Relaxed structures: Sc4SbS2

One point defect at a time was put into Sc4SbS2: Sc vacancy (4-fold site); Sb vacancy. The perfect cell has 28 atoms. Its lattice was held, and the atoms relaxed.

A neutral Sc vacancy (4-fold site) in Sc4SbS2 (P21/m), 28-atom cell, relaxed in r2SCAN:
{"group": "P-1", "cell": {"a": 6.351, "b": 7.627, "c": 12.942, "alpha": 72.86, "beta": 84.93, "gamma": 72.53}, "sites": [["S", "2i", 0.2646, 0.9045, 0.5584], ["S", "2i", 0.266, 0.4045, 0.5582], ["S", "2i", 0.2663, 0.7112, 0.9425], ["S", "2i", 0.2725, 0.213, 0.9419], ["Sb", "2i", 0.2101, 0.3228, 0.248], ["Sb", "2i", 0.219, 0.8149, 0.261], ["Sc", "1c", 0, 0.5, 0], ["Sc", "2i", 0.004, 0.7504, 0.4973], ["Sc", "2i", 0.1412, 0.8414, 0.751], ["Sc", "2i", 0.1428, 0.337, 0.7509], ["Sc", "2i", 0.4664, 0.5728, 0.1187], ["Sc", "2i", 0.4733, 0.074, 0.1176], ["Sc", "2i", 0.4743, 0.437, 0.384], ["Sc", "2i", 0.4754, 0.9413, 0.3842]]}

A neutral Sc vacancy (4-fold site) in Sc4SbS2 (P21/m), 28-atom cell, relaxed in PBEsol (doubtful: it relaxed to a cell whose proportions differ from the given one's by over 8%):
{"group": "P-1", "cell": {"a": 6.254, "b": 7.554, "c": 12.83, "alpha": 72.88, "beta": 84.9, "gamma": 72.43}, "sites": [["S", "2i", 0.2632, 0.7144, 0.9427], ["S", "2i", 0.264, 0.9045, 0.559], ["S", "2i", 0.2658, 0.4042, 0.5587], ["S", "2i", 0.2687, 0.2117, 0.9419], ["Sb", "2i", 0.2135, 0.3221, 0.2483], ["Sb", "2i", 0.2217, 0.8144, 0.2602], ["Sc", "1c", 0, 0.5, 0], ["Sc", "2i", 0.0037, 0.7502, 0.4976], ["Sc", "2i", 0.1398, 0.8415, 0.7512], ["Sc", "2i", 0.1414, 0.3376, 0.7508], ["Sc", "2i", 0.4689, 0.5733, 0.1169], ["Sc", "2i", 0.4729, 0.0744, 0.1163], ["Sc", "2i", 0.4748, 0.4364, 0.3852], ["Sc", "2i", 0.4753, 0.9406, 0.3854]]}

A neutral Sb vacancy in Sc4SbS2 (P21/m), 28-atom cell, relaxed in r2SCAN:
27
Lattice="1.9067 6.058 0 -7.6268 0 0 3.8134 0 12.3676" pbc="T T T"
S 0.018 4.431 0.781
S -3.826 4.465 0.751
Sc -5.665 2.851 1.475
Sc -1.956 2.883 1.473
Sb -0.01 1.275 3.092
Sc -3.552 5.39 3.092
Sc -0.295 5.407 3.092
Sc -1.956 2.883 4.711
Sc 1.962 2.851 4.709
S 0.018 4.431 5.403
S -3.826 4.465 5.433
Sc 1.899 6.04 6.217
Sc -1.894 5.95 6.385
S -1.906 1.599 6.884
S 1.908 1.604 6.876
Sc -3.806 3.179 7.595
Sc -0.007 3.177 7.585
Sc -1.905 0.862 9.278
Sc 1.908 0.862 9.274
Sb -1.906 4.727 9.278
Sb 1.907 4.727 9.273
Sc 0.007 3.179 10.956
Sc 3.807 3.177 10.966
S -1.905 1.604 11.675
S 1.907 1.599 11.667
Sc 1.919 5.95 12.167
Sc -1.914 6.04 12.334

A neutral Sb vacancy in Sc4SbS2 (P21/m), 28-atom cell, relaxed in PBEsol (doubtful: it relaxed to a cell whose proportions differ from the given one's by over 8%):
27
Lattice="1.8884 5.9623 0 -7.5536 0 0 3.7768 0 12.2612" pbc="T T T"
S -3.783 4.401 0.767
S 0.01 4.366 0.783
Sc -5.623 2.811 1.452
Sc -1.931 2.832 1.453
Sb -0.009 1.261 3.065
Sc -3.505 5.338 3.065
Sc -0.287 5.329 3.065
Sc -1.931 2.832 4.678
Sc 1.931 2.811 4.678
S 0.01 4.366 5.348
S -3.783 4.401 5.364
Sc 1.879 5.943 6.156
Sc -1.875 5.852 6.351
S -1.89 1.571 6.827
S 1.891 1.575 6.816
Sc -3.772 3.13 7.505
Sc -0.005 3.123 7.503
Sc -1.887 0.848 9.2
Sc 1.89 0.848 9.192
Sb -1.888 4.632 9.203
Sb 1.889 4.632 9.189
Sc 0.005 3.13 10.886
Sc 3.772 3.123 10.889
S -1.885 1.575 11.575
S 1.887 1.571 11.564
Sc 1.902 5.852 12.041
Sc -1.898 5.943 12.236
